Relaxed structures: Mg14ZrAl

The amount of Cd in Mg14ZrAl was varied, by putting it in place of one Mg atom (site 7 of 7) in cells of 64 and 16 atoms. In each cell the atoms and the lattice relaxed.

Mg14ZrAl (Amm2), relaxed in PBEsol:
{"group": "Amm2", "cell": {"a": 10.153, "b": 6.146, "c": 11.159}, "sites": [["Al", "2b", 0.5, 0, 0.9972], ["Mg", "2a", 0, 0, 0.0007], ["Mg", "2a", 0, 0, 0.5003], ["Mg", "4c", 0.2502, 0, 0.6616], ["Mg", "4c", 0.2586, 0, 0.1583], ["Mg", "4d", 0, 0.2482, 0.2505], ["Mg", "4e", 0.5, 0.2477, 0.7544], ["Mg", "8f", 0.2544, 0.2473, 0.414], ["Zr", "2b", 0.5, 0, 0.506]]}

Cd substituting for Mg (site 7 of 7) in Mg14ZrAl (Amm2), 1.79% Cd, relaxed in PBEsol:
64
Lattice="-10.1127 -6.1651 -0.0003 -10.098 6.1408 -0.0029 -0.0091 -6.1506 -11.1557" pbc="T T T"
Mg -10.11 -9.24 -11.146
Mg -10.115 -6.16 -11.149
Zr -15.171 -3.095 -11.091
Zr -5.051 -3.081 -11.094
Mg -10.102 -0.011 -11.144
Mg -12.634 -9.239 -9.351
Mg -17.603 -6.172 -9.373
Mg -12.743 -6.158 -9.388
Mg -7.497 -6.165 -9.387
Mg -2.62 -6.147 -9.391
Mg -12.643 -3.087 -9.359
Mg -7.586 -3.079 -9.357
Mg -7.59 -9.239 -9.33
Mg -10.123 -7.673 -8.371
Mg -10.118 -4.632 -8.368
Mg -10.118 -1.542 -8.375
Mg -15.195 -4.599 -8.3
Mg -5.056 -4.599 -8.322
Mg -15.148 -1.555 -8.329
Mg -5.048 -1.562 -8.325
Mg -10.083 1.517 -8.344
Mg -7.548 -1.514 -6.553
Mg -12.685 -7.684 -6.534
Mg -7.533 -7.724 -6.544
Cd -17.689 -4.667 -6.522
Mg -12.693 -4.642 -6.535
Mg -7.546 -4.647 -6.544
Mg -2.572 -4.632 -6.532
Mg -12.666 -1.529 -6.536
Mg -10.106 -6.17 -5.585
Al -15.148 -3.076 -5.609
Mg -10.109 -3.086 -5.574
Al -5.059 -3.069 -5.618
Mg -10.093 -0.003 -5.582
Mg -10.09 3.059 -5.576
Zr -15.161 -0.015 -5.52
Zr -5.074 0.015 -5.521
Mg -12.639 -6.169 -3.782
Mg -7.59 -6.175 -3.785
Mg -17.591 -3.125 -3.832
Mg -12.717 -3.09 -3.806
Mg -7.492 -3.084 -3.821
Mg -2.624 -3.082 -3.811
Mg -12.629 -0.016 -3.782
Mg -7.59 -0.007 -3.771
Mg -10.106 -4.62 -2.785
Mg -10.104 -1.566 -2.788
Mg -10.11 1.539 -2.776
Mg -10.097 4.583 -2.794
Mg -15.162 -1.545 -2.748
Mg -5.059 -1.527 -2.749
Mg -15.161 1.503 -2.743
Mg -5.044 1.516 -2.739
Mg -12.67 -4.615 -0.959
Mg -17.642 -1.579 -0.96
Mg -12.671 -1.569 -0.956
Mg -7.541 -1.565 -0.955
Mg -2.573 -1.559 -0.958
Mg -12.675 1.54 -0.957
Mg -7.533 1.547 -0.959
Mg -7.543 -4.61 -0.947
Al -15.165 -0.02 -0.031
Al -5.053 -0.007 -0.036
Mg -10.104 3.064 -0.004

Cd substituting for Mg (site 7 of 7) in Mg14ZrAl (Amm2), 1.79% Cd, relaxed in r2SCAN:
64
Lattice="-10.1491 -6.1814 0.0026 -10.1311 6.1517 -0.007 -0.0114 -6.1578 -11.1805" pbc="T T T"
Mg -10.148 -9.257 -11.167
Mg -10.152 -6.17 -11.168
Mg -10.149 -3.09 -11.183
Mg -10.137 -0.008 -11.167
Zr -15.224 -3.099 -11.111
Zr -5.069 -3.082 -11.112
Mg -12.669 -9.256 -9.369
Mg -7.632 -9.256 -9.352
Mg -17.652 -6.187 -9.403
Mg -12.804 -6.168 -9.416
Mg -7.513 -6.176 -9.414
Mg -2.644 -6.154 -9.418
Mg -12.675 -3.089 -9.382
Mg -7.626 -3.083 -9.379
Mg -10.16 -7.682 -8.385
Mg -10.156 -4.64 -8.385
Mg -10.153 -1.539 -8.393
Mg -10.123 1.522 -8.368
Mg -15.249 -4.602 -8.311
Mg -5.076 -4.6 -8.33
Mg -15.199 -1.557 -8.341
Mg -5.065 -1.562 -8.333
Mg -12.722 -7.7 -6.551
Mg -7.57 -7.737 -6.561
Mg -12.73 -4.651 -6.556
Mg -7.584 -4.655 -6.563
Mg -2.575 -4.638 -6.552
Mg -12.699 -1.531 -6.559
Mg -7.584 -1.521 -6.572
Cd -17.768 -4.682 -6.547
Mg -10.144 -6.18 -5.593
Al -15.194 -3.076 -5.632
Mg -10.145 -3.091 -5.58
Al -5.077 -3.068 -5.639
Mg -10.132 -0.003 -5.591
Mg -10.127 3.07 -5.586
Zr -15.214 -0.011 -5.527
Zr -5.093 0.026 -5.528
Mg -12.672 -6.187 -3.788
Mg -7.63 -6.192 -3.791
Mg -17.635 -3.139 -3.847
Mg -12.773 -3.101 -3.819
Mg -7.506 -3.098 -3.834
Mg -2.644 -3.093 -3.822
Mg -12.661 -0.021 -3.791
Mg -7.629 -0.014 -3.777
Mg -10.142 -4.63 -2.787
Mg -10.14 -1.574 -2.791
Mg -10.144 1.542 -2.781
Mg -10.131 4.588 -2.802
Mg -15.215 -1.548 -2.746
Mg -5.076 -1.528 -2.748
Mg -15.212 1.501 -2.741
Mg -5.06 1.516 -2.734
Mg -12.704 -4.63 -0.964
Mg -7.579 -4.624 -0.954
Mg -17.713 -1.589 -0.969
Mg -12.705 -1.576 -0.964
Mg -7.577 -1.572 -0.963
Mg -2.573 -1.564 -0.966
Mg -12.708 1.54 -0.967
Mg -7.567 1.547 -0.967
Al -15.217 -0.023 -0.045
Al -5.07 -0.007 -0.047

Cd substituting for Mg (site 7 of 7) in Mg14ZrAl (Amm2), 7.14% Cd, relaxed in PBEsol:
16
Lattice="0.0839 6.0999 -0.1463 -0.078 -2.9181 -5.504 -10.127 -0.1376 -0.0648" pbc="T T T"
Mg -10.144 0.029 -5.637
Al -5.091 -2.803 -5.522
Zr -5.151 0.255 -5.509
Mg -7.467 2.855 -4.006
Mg -2.574 3.044 -3.895
Mg -7.648 -0.134 -3.799
Mg -2.576 0.009 -3.792
Mg -10.069 4.479 -2.968
Mg -0.013 1.602 -2.812
Mg -5.143 -1.431 -2.725
Mg -5.018 1.595 -2.732
Cd -7.567 4.382 -1.207
Mg -7.511 1.389 -1.054
Mg -2.54 4.533 -1.107
Mg -2.539 1.527 -0.992
Mg -10.1 -0.114 -0.074

Cd substituting for Mg (site 7 of 7) in Mg14ZrAl (Amm2), 7.14% Cd, relaxed in r2SCAN:
16
Lattice="0.0834 6.1173 -0.1569 -0.0738 -2.9172 -5.5167 -10.1594 -0.1364 -0.0572" pbc="T T T"
Mg -10.178 0.046 -5.642
Al -5.097 -2.786 -5.538
Zr -5.158 0.282 -5.514
Mg -7.475 2.869 -4.017
Mg -2.594 3.044 -3.921
Mg -7.681 -0.132 -3.811
Mg -2.57 0.003 -3.802
Mg -10.106 4.505 -2.975
Mg -0.011 1.62 -2.818
Mg -5.158 -1.423 -2.728
Mg -5.029 1.607 -2.723
Cd -7.604 4.387 -1.217
Mg -7.54 1.383 -1.057
Mg -2.539 4.541 -1.131
Mg -2.537 1.527 -1
Mg -10.135 -0.105 -0.058
